Computed properties of AgCdHgAlTe4 (I-4)

AgCdHgAlTe4 was derived from AgHg2AlTe4 (I-42m) by replacing 50% of the Hg by Cd in an ordered pattern.

How was it computed?
VASP relaxed the cell in HSE06, with PBE PAW potentials (Al, Ag, Cd, Te_GW, Hg), a 450 eV cutoff, Gaussian smearing of 0.02 eV, 25% exact exchange screened at 0.2 1/Å, and energies, forces and stresses corrected to twice the k-points along each axis by r2SCAN's change. A copy was also relaxed with r2SCAN (VASP) and the machine-learned potential PET-MAD-S 1.6+D3(BJ).

Computing times, on virtual CPUs of a shared Intel Xeon server
Method | k-points | One run
HSE06 (VASP) | 2×2×2 | not given
r2SCAN (VASP) | 6×6×6 | not given
MS2 (GPAW) | 6×6×6 | 14 min on 4 CPUs
mTASK (VASP) | 6×6×6 | not given
M11 (VASP) | 3×3×3 | not given
PET-MAD-S 1.6+D3(BJ) | n/a | under 1 s on 1 CPU
One run is the wall time to compute the 8-atom cell from scratch, at fixed geometry with those k-points, plus any analysis of its bands, orbitals and charges, which differs between methods. Semilocal runs correct the energies, forces and stresses of HSE06 (VASP) for a coarse k-mesh, and a single run's time leaves them out.

Spin-orbit coupling is left out of the properties listed below, though the crystal holds Hg and Te. The HSE06 k-mesh is coarse, which can put its gap about 0.1 eV off.

What does the calculation predict?
Property | Method and value
Band gap (eV) | HSE06 gives 1.36, r2SCAN gives 0.92
Formation energy (eV/atom) | HSE06 gives −0.465, r2SCAN gives −0.407, PET-MAD-S 1.6+D3(BJ) gives −0.386
Volume per atom (Å³) | HSE06 gives 33.03, r2SCAN gives 32.99, PET-MAD-S 1.6+D3(BJ) gives 32.36
Bulk modulus (GPa) | HSE06 gives 42, r2SCAN gives 43, PET-MAD-S 1.6+D3(BJ) gives 45

In HSE06 the gap is direct; the valence edge is mainly Te p; the conduction edge is mainly Te s and Hg s. M11 typically makes a semiconductor's gap 4.2 eV too wide. The hybrid M11 in the program VASP disagrees on the band gap, giving 5.37 eV. All-electron PBEsol in the program FLEUR disagrees on the band gap, giving 0.43 eV.

What is known of its stability?
At 0 K, PBEsol in the program VASP finds no imaginary vibration at the zone centre.

Where are the atoms?
Tetragonal, I-4 (No. 82), with a = 6.471 Å, c = 12.621 Å
Al 2b (0, 0, 1/2)
Ag 2a (0, 0, 0)
Te 8g (0.262, 0.262, 0.1172)
Cd 2d (1/2, 0, 1/4)
Hg 2c (0, 1/2, 1/4)